Crystal record: Fe3PtNi4 (Pmmm)

The starting structure is that of NiFe (P4/mmm), with 1/4 of the Fe replaced by Pt in one ordered arrangement.

VASP relaxed the cell in PBEsol, with PBE PAW potentials (Fe, Ni, Pt), a 450 eV cutoff, Gaussian smearing of 0.1 eV. That geometry also served for r2SCAN (VASP). A copy was also relaxed with the machine-learned potential PET-OMat-S.

Computing times, on virtual CPUs of a shared Intel Xeon server
Method | k-points | One run
PBEsol (VASP) | 16×8×6 | 3 min on 12 CPUs
r2SCAN (VASP) | 16×8×6 | 8.1 min on 16 CPUs
PET-OMat-S | n/a | under 1 s on 1 CPU
One run is the wall time to compute the 8-atom cell from scratch, at fixed geometry with those k-points, plus any analysis of its bands, orbitals and charges, which differs between methods.

The density of states is a broadened average over interpolated bands, and can be 20% or more from the value at the Fermi level itself. Bulk Fe3PtNi4 was computed with parallel spins. At its relaxed geometry under PBEsol, one antiparallel start ends about 80 meV per magnetic atom higher, and no other order was tried.

Property | Method and value
Formation energy (eV/atom) | PBEsol gives −0.053, PET-OMat-S gives −0.074
Spin moment per atom (μB) | PBEsol gives 1.36, r2SCAN gives 1.50
Volume per atom (Å³) | PBEsol gives 11.43, PET-OMat-S gives 11.89
Bulk modulus (GPa) | PET-OMat-S gives 174
Density of states at E_F (states/eV per atom) | PBEsol gives 0.88, r2SCAN gives 0.66

It has no band gap in PBEsol, and the states at the Fermi level are mainly Ni d and Fe d.

At 0 K, PET-OMat-S finds no imaginary vibration in a supercell of 64 atoms.

data_Fe3PtNi4
_symmetry_space_group_name_H-M 'Pmmm'
_symmetry_Int_Tables_number 47
_cell_length_a 2.554
_cell_length_b 5.037
_cell_length_c 7.106
_cell_angle_alpha 90
_cell_angle_beta 90
_cell_angle_gamma 90
loop_
_atom_site_label
_atom_site_fract_x
_atom_site_fract_y
_atom_site_fract_z
Fe1 0 0 0
Fe2 0 0 0.5
Fe3 0 0.5 0.5
Ni1 0.5 0.2466 0.2588
Pt1 0 0.5 0